Relaxed structures: MnFeCo2

The amount of Ni in MnFeCo2 was varied, by putting it in place of one Co atom (site 2 of 2) in cells of 32, 20 and 8 atoms. In each cell the atoms and the lattice relaxed.

Ni substituting for Co (site 2 of 2) in MnFeCo2 (I-4m2), 6.25% Ni, spin-polarized, relaxed in PBEsol (doubtful):
{"group": "P-4m2", "cell": {"a": 6.941, "c": 6.967}, "sites": [["Co", "1b", 0.5, 0.5, 0], ["Co", "2g", 0, 0.5, 0.9999], ["Co", "4i", 0.2503, 0.2503, 0.5], ["Co", "4j", 0, 0.2511, 0.7489], ["Co", "4k", 0.2504, 0.5, 0.2499], ["Fe", "1c", 0.5, 0.5, 0.5], ["Fe", "1d", 0, 0, 0.5], ["Fe", "2g", 0, 0.5, 0.5004], ["Fe", "4h", 0.2509, 0.2509, 0], ["Mn", "4j", 0, 0.2508, 0.2509], ["Mn", "4k", 0.2501, 0.5, 0.75], ["Ni", "1a", 0, 0, 0]]}

Ni substituting for Co (site 2 of 2) in MnFeCo2 (I-4m2), 10% Ni, spin-polarized, relaxed in PBEsol (doubtful):
{"group": "I-4", "cell": {"a": 7.763, "c": 6.966}, "sites": [["Co", "2d", 0, 0.5, 0.75], ["Co", "8g", 0.1004, 0.7991, 0.2481], ["Co", "8g", 0.1007, 0.3009, 0], ["Fe", "2a", 0, 0, 0], ["Fe", "8g", 0.1011, 0.3013, 0.4998], ["Mn", "2c", 0, 0.5, 0.25], ["Mn", "8g", 0.1003, 0.7994, 0.7516], ["Ni", "2b", 0, 0, 0.5]]}

Ni substituting for Co (site 2 of 2) in MnFeCo2 (I-4m2), 25% Ni, spin-polarized, relaxed in PBEsol (doubtful):
8
Lattice="-1.7414 -1.7414 -3.4735 1.7414 1.7414 -3.4735 3.4823 -3.4823 0" pbc="T T T"
Mn 1.736 -1.736 -3.474
Co 0.007 -0.007 -3.474
Ni 1.741 -3.482 -1.737
Fe 0 -1.741 -1.737
Fe 3.482 -1.741 -1.737
Co 1.741 0 -1.737
Co 1.734 -1.734 0
Mn 0.005 -0.005 0
